Trigonal BaRhBiO6 from first principles

This crystal was derived from BaRhBiO6 (P312) by rearranging the Rh and Bi atoms into a pattern of space group P-31m.

Structure relaxed by r2SCAN in the program VASP. Also run on that structure: AM05 (VASP). Relaxed separately: PBEsol (Quantum ESPRESSO) and the machine-learned potential MACE-MPA-0.

Computing times, on virtual CPUs of a shared Intel Xeon server
Method | k-points | One run
r2SCAN (VASP) | 7×7×3 | not given
r2SCAN (GPAW) | 7×7×3 | 33 min on 8 CPUs
PBEsol (Quantum ESPRESSO) | 7×7×3 | not given
AM05 (VASP) | 7×7×3 | not given
HSE06 (VASP) | 4×4×2 | not given
MACE-MPA-0 | n/a | under 1 s on 1 CPU
PBEsol+DMFT (w2dynamics) | 8×8×4 | not given
One run is the wall time to compute the 18-atom cell from scratch, at fixed geometry with those k-points, plus any analysis of its bands, orbitals and charges, which differs between methods. DMFT's k-points and times are for primitive cells, which can have fewer atoms, and one run covers its bands and all the iterations of its loop.

The density of states is a broadened average over interpolated bands, and can be 20% or more from the value at the Fermi level itself.

data_BaRhBiO6
_symmetry_space_group_name_H-M 'P-31m'
_symmetry_Int_Tables_number 162
_cell_length_a 5.414
_cell_length_b 5.414
_cell_length_c 11.365
_cell_angle_alpha 90
_cell_angle_beta 90
_cell_angle_gamma 120
loop_
_atom_site_label
_atom_site_fract_x
_atom_site_fract_y
_atom_site_fract_z
O1 0 0.4013 0.0936
O2 0 0.37 0.6062
Rh1 0.3333 0.6667 0
Bi1 0.3333 0.6667 0.5
Ba1 0 0 0.2359

At 0 K, MACE-MPA-0 finds no imaginary vibration in a supercell of 72 atoms. In r2SCAN another ordering, of space group P-31c, lies 11 meV/atom lower.

Property | Method and value
Formation energy (eV/atom) | r2SCAN gives −1.418, PBEsol gives −1.290, MACE-MPA-0 gives −1.409
Volume per atom (Å³) | r2SCAN gives 16.03, PBEsol gives 15.89, MACE-MPA-0 gives 17.10
Bulk modulus (GPa) | MACE-MPA-0 gives 69
Density of states within 0.4 eV of E_F (states/eV per atom) | r2SCAN gives 0.30, PBEsol gives 0.33, AM05 gives 0.34

It has no band gap in r2SCAN, and the states at the Fermi level are mainly Rh d and O p. Dynamical mean-field theory (PBEsol+DMFT in w2dynamics; U = 4.5 eV and J = 0.67 eV on Rh d; a static U of 8 eV on O p) describes the paramagnet at 600 K. Such results depend on U and J, and some true Mott insulators stay metals. The paramagnet is a Fermi liquid. It has a mass enhancement of 1.1 and no large unscreened d moment.